Relaxed structures: CoAlSi

In CoAlSi, one Co atom in 8 was replaced by Cu, Ga or Ir. All runs used one cell of 24 atoms, in which the atoms and the lattice relaxed.

CoAlSi (F-43m), relaxed in LDA (VASP):
{"group": "F-43m", "cell": {"a": 5.412}, "sites": [["Al", "4d", 0.25, 0.25, 0.75], ["Co", "4a", 0, 0, 0], ["Si", "4c", 0.25, 0.25, 0.25]]}

CoAlSi (F-43m), relaxed in SOGGA (VASP):
{"group": "F-43m", "cell": {"a": 5.437}, "sites": [["Al", "4d", 0.25, 0.25, 0.75], ["Co", "4a", 0, 0, 0], ["Si", "4c", 0.25, 0.25, 0.25]]}

CoAlSi (F-43m), relaxed in HSE06 (our DFT code):
{"group": "F-43m", "cell": {"a": 5.435}, "sites": [["Al", "4d", 0.25, 0.25, 0.75], ["Co", "4a", 0, 0, 0], ["Si", "4c", 0.25, 0.25, 0.25]]}

CoAlSi (F-43m), relaxed in HSE12 (our DFT code):
{"group": "F-43m", "cell": {"a": 5.422}, "sites": [["Al", "4d", 0.25, 0.25, 0.75], ["Co", "4a", 0, 0, 0], ["Si", "4c", 0.25, 0.25, 0.25]]}

Cu substituting for Co in CoAlSi (F-43m), 1 in 8, relaxed in r2SCAN (our DFT code):
{"group": "F-43m", "cell": {"a": 10.944}, "sites": [["Al", "16e", 0.1242, 0.1242, 0.6242], ["Al", "16e", 0.1276, 0.1276, 0.1276], ["Co", "4b", 0, 0, 0.5], ["Co", "24g", 0.0004, 0.25, 0.75], ["Cu", "4a", 0, 0, 0], ["Si", "16e", 0.1252, 0.1252, 0.3748], ["Si", "16e", 0.1298, 0.1298, 0.8702]]}

Cu substituting for Co in CoAlSi (F-43m), 1 in 8, relaxed in PBEsol (our DFT code):
{"group": "F-43m", "cell": {"a": 10.931}, "sites": [["Al", "16e", 0.1242, 0.1242, 0.6242], ["Al", "16e", 0.1275, 0.1275, 0.1275], ["Co", "4b", 0, 0, 0.5], ["Co", "24g", 0.0004, 0.25, 0.75], ["Cu", "4a", 0, 0, 0], ["Si", "16e", 0.1251, 0.1251, 0.3749], ["Si", "16e", 0.1296, 0.1296, 0.8704]]}

Cu substituting for Co in CoAlSi (F-43m), 1 in 8, relaxed in LDA (VASP):
{"group": "F-43m", "cell": {"a": 10.859}, "sites": [["Al", "16e", 0.1242, 0.1242, 0.6242], ["Al", "16e", 0.1274, 0.1274, 0.1274], ["Co", "4b", 0, 0, 0.5], ["Co", "24g", 0.0003, 0.25, 0.75], ["Cu", "4a", 0, 0, 0], ["Si", "16e", 0.1251, 0.1251, 0.3749], ["Si", "16e", 0.1296, 0.1296, 0.8704]]}

Cu substituting for Co in CoAlSi (F-43m), 1 in 8, relaxed in SOGGA (VASP):
{"group": "F-43m", "cell": {"a": 10.909}, "sites": [["Al", "16e", 0.1242, 0.1242, 0.6242], ["Al", "16e", 0.1274, 0.1274, 0.1274], ["Co", "4b", 0, 0, 0.5], ["Co", "24g", 0.0003, 0.25, 0.75], ["Cu", "4a", 0, 0, 0], ["Si", "16e", 0.1251, 0.1251, 0.3749], ["Si", "16e", 0.1296, 0.1296, 0.8704]]}

Cu substituting for Co in CoAlSi (F-43m), 1 in 8, relaxed in HSE06 (our DFT code):
{"group": "F-43m", "cell": {"a": 10.917}, "sites": [["Al", "16e", 0.1239, 0.1239, 0.6239], ["Al", "16e", 0.1286, 0.1286, 0.1286], ["Co", "4b", 0, 0, 0.5], ["Co", "24g", 0.0006, 0.25, 0.75], ["Cu", "4a", 0, 0, 0], ["Si", "16e", 0.125, 0.125, 0.375], ["Si", "16e", 0.1312, 0.1312, 0.8688]]}

Cu substituting for Co in CoAlSi (F-43m), 1 in 8, relaxed in HSE12 (our DFT code):
{"group": "F-43m", "cell": {"a": 10.894}, "sites": [["Al", "16e", 0.1239, 0.1239, 0.6239], ["Al", "16e", 0.1289, 0.1289, 0.1289], ["Co", "4b", 0, 0, 0.5], ["Co", "24g", 0.0007, 0.25, 0.75], ["Cu", "4a", 0, 0, 0], ["Si", "16e", 0.125, 0.125, 0.375], ["Si", "16e", 0.1317, 0.1317, 0.8683]]}

Ga substituting for Co in CoAlSi (F-43m), 1 in 8, relaxed in r2SCAN (our DFT code):
{"group": "F-43m", "cell": {"a": 11.01}, "sites": [["Al", "16e", 0.1234, 0.1234, 0.6234], ["Al", "16e", 0.1336, 0.1336, 0.1336], ["Co", "4b", 0, 0, 0.5], ["Co", "24g", 0.0014, 0.25, 0.75], ["Ga", "4a", 0, 0, 0], ["Si", "16e", 0.1243, 0.1243, 0.3757], ["Si", "16e", 0.1334, 0.1334, 0.8666]]}

Ga substituting for Co in CoAlSi (F-43m), 1 in 8, relaxed in PBEsol (our DFT code):
{"group": "F-43m", "cell": {"a": 10.999}, "sites": [["Al", "16e", 0.1233, 0.1233, 0.6233], ["Al", "16e", 0.1334, 0.1334, 0.1334], ["Co", "4b", 0, 0, 0.5], ["Co", "24g", 0.0014, 0.25, 0.75], ["Ga", "4a", 0, 0, 0], ["Si", "16e", 0.1241, 0.1241, 0.3759], ["Si", "16e", 0.1335, 0.1335, 0.8665]]}

Ga substituting for Co in CoAlSi (F-43m), 1 in 8, relaxed in LDA (VASP):
{"group": "F-43m", "cell": {"a": 10.924}, "sites": [["Al", "16e", 0.1233, 0.1233, 0.6233], ["Al", "16e", 0.1332, 0.1332, 0.1332], ["Co", "4b", 0, 0, 0.5], ["Co", "24g", 0.0013, 0.25, 0.75], ["Ga", "4a", 0, 0, 0], ["Si", "16e", 0.1241, 0.1241, 0.3759], ["Si", "16e", 0.1332, 0.1332, 0.8668]]}

Ga substituting for Co in CoAlSi (F-43m), 1 in 8, relaxed in SOGGA (VASP):
{"group": "F-43m", "cell": {"a": 10.973}, "sites": [["Al", "16e", 0.1233, 0.1233, 0.6233], ["Al", "16e", 0.1332, 0.1332, 0.1332], ["Co", "4b", 0, 0, 0.5], ["Co", "24g", 0.0013, 0.25, 0.75], ["Ga", "4a", 0, 0, 0], ["Si", "16e", 0.1241, 0.1241, 0.3759], ["Si", "16e", 0.1332, 0.1332, 0.8668]]}

Ga substituting for Co in CoAlSi (F-43m), 1 in 8, relaxed in HSE06 (our DFT code):
{"group": "F-43m", "cell": {"a": 10.982}, "sites": [["Al", "16e", 0.1232, 0.1232, 0.6232], ["Al", "16e", 0.1344, 0.1344, 0.1344], ["Co", "4b", 0, 0, 0.5], ["Co", "24g", 0.0015, 0.25, 0.75], ["Ga", "4a", 0, 0, 0], ["Si", "16e", 0.124, 0.124, 0.376], ["Si", "16e", 0.1339, 0.1339, 0.8661]]}

Ga substituting for Co in CoAlSi (F-43m), 1 in 8, relaxed in HSE12 (our DFT code):
{"group": "F-43m", "cell": {"a": 10.957}, "sites": [["Al", "16e", 0.1232, 0.1232, 0.6232], ["Al", "16e", 0.1345, 0.1345, 0.1345], ["Co", "4b", 0, 0, 0.5], ["Co", "24g", 0.0014, 0.25, 0.75], ["Ga", "4a", 0, 0, 0], ["Si", "16e", 0.124, 0.124, 0.376], ["Si", "16e", 0.1339, 0.1339, 0.8661]]}

Ir substituting for Co in CoAlSi (F-43m), 1 in 8, relaxed in r2SCAN (our DFT code):
{"group": "F-43m", "cell": {"a": 10.984}, "sites": [["Al", "16e", 0.1242, 0.1242, 0.6242], ["Al", "16e", 0.1306, 0.1306, 0.1306], ["Co", "4b", 0, 0, 0.5], ["Co", "24g", 0.0012, 0.25, 0.75], ["Ir", "4a", 0, 0, 0], ["Si", "16e", 0.1243, 0.1243, 0.3757], ["Si", "16e", 0.1303, 0.1303, 0.8697]]}

Ir substituting for Co in CoAlSi (F-43m), 1 in 8, relaxed in PBEsol (our DFT code):
{"group": "F-43m", "cell": {"a": 10.973}, "sites": [["Al", "16e", 0.1241, 0.1241, 0.6241], ["Al", "16e", 0.1306, 0.1306, 0.1306], ["Co", "4b", 0, 0, 0.5], ["Co", "24g", 0.0012, 0.25, 0.75], ["Ir", "4a", 0, 0, 0], ["Si", "16e", 0.1241, 0.1241, 0.3759], ["Si", "16e", 0.1302, 0.1302, 0.8698]]}

Ir substituting for Co in CoAlSi (F-43m), 1 in 8, relaxed in LDA (VASP):
{"group": "F-43m", "cell": {"a": 10.906}, "sites": [["Al", "16e", 0.124, 0.124, 0.624], ["Al", "16e", 0.1309, 0.1309, 0.1309], ["Co", "4b", 0, 0, 0.5], ["Co", "24g", 0.0012, 0.25, 0.75], ["Ir", "4a", 0, 0, 0], ["Si", "16e", 0.1241, 0.1241, 0.3759], ["Si", "16e", 0.1305, 0.1305, 0.8695]]}

Ir substituting for Co in CoAlSi (F-43m), 1 in 8, relaxed in SOGGA (VASP):
{"group": "F-43m", "cell": {"a": 10.951}, "sites": [["Al", "16e", 0.1241, 0.1241, 0.6241], ["Al", "16e", 0.1306, 0.1306, 0.1306], ["Co", "4b", 0, 0, 0.5], ["Co", "24g", 0.0012, 0.25, 0.75], ["Ir", "4a", 0, 0, 0], ["Si", "16e", 0.1241, 0.1241, 0.3759], ["Si", "16e", 0.1301, 0.1301, 0.8699]]}

Ir substituting for Co in CoAlSi (F-43m), 1 in 8, relaxed in HSE06 (our DFT code):
{"group": "F-43m", "cell": {"a": 10.948}, "sites": [["Al", "16e", 0.1241, 0.1241, 0.6241], ["Al", "16e", 0.131, 0.131, 0.131], ["Co", "4b", 0, 0, 0.5], ["Co", "24g", 0.0012, 0.25, 0.75], ["Ir", "4a", 0, 0, 0], ["Si", "16e", 0.1242, 0.1242, 0.3758], ["Si", "16e", 0.1305, 0.1305, 0.8695]]}

Ir substituting for Co in CoAlSi (F-43m), 1 in 8, relaxed in HSE12 (our DFT code):
{"group": "F-43m", "cell": {"a": 10.924}, "sites": [["Al", "16e", 0.1241, 0.1241, 0.6241], ["Al", "16e", 0.1311, 0.1311, 0.1311], ["Co", "4b", 0, 0, 0.5], ["Co", "24g", 0.0012, 0.25, 0.75], ["Ir", "4a", 0, 0, 0], ["Si", "16e", 0.1241, 0.1241, 0.3759], ["Si", "16e", 0.1307, 0.1307, 0.8693]]}
